Crystal record: Mo3CrN4 (P-3m1)

The starting structure is that of MoN (P6_3/mmc), with 1/4 of the Mo replaced by Cr in one ordered arrangement.

Method
PBEsol: plane-wave DFT, gave the structure
SevenNet-l3i5: machine-learned potential, relaxed for itself

Computing times, on virtual CPUs of a shared Intel Xeon (Granite Rapids) server
Method | k-points | One run
PBEsol | 16×16×4 | 49 s on 1 CPU
r2SCAN | 16×16×4 | 1.7 min on 1 CPU
SevenNet-l3i5 | n/a | under 1 s on 1 CPU
One run is the wall time to compute the 8-atom cell from scratch, at fixed geometry with those k-points, plus any analysis of its bands, orbitals and charges, which differs between methods.

The density of states is a broadened average over interpolated bands, and can be 20% or more from the value at the Fermi level itself. The properties listed below are for a state with no moment on Cr.

Properties
Property | PBEsol | SevenNet-l3i5
Formation energy (eV/atom) | −0.610 | −0.463
Volume per atom (Å³) | 9.37 | 9.93
Bulk modulus (GPa) | 379 | 347
Density of states at E_F (states/eV per atom) | 0.48 | n/a
Shear modulus (GPa) | 234 | 55
Debye temperature from elasticity (K) | 809 | 406
Highest phonon at Γ (cm⁻¹) | 626 | 635

It has no band gap in PBEsol, and the states at the Fermi level are mainly Mo d and Cr d.

Stability
At 0 K, PBEsol finds no imaginary vibration at the zone centre, though SevenNet-l3i5 finds it unstable, with imaginary vibration at the zone centre (down to 48i cm⁻¹).

Structure
Trigonal, P-3m1 (No. 164), with a = 2.810 Å, c = 10.963 Å
N 2d (1/3, 2/3, 0.3846), 2d (1/3, 2/3, 0.1340)
Cr 1b (0, 0, 1/2)
Mo 2c (0, 0, 0.2593), 1a (0, 0, 0)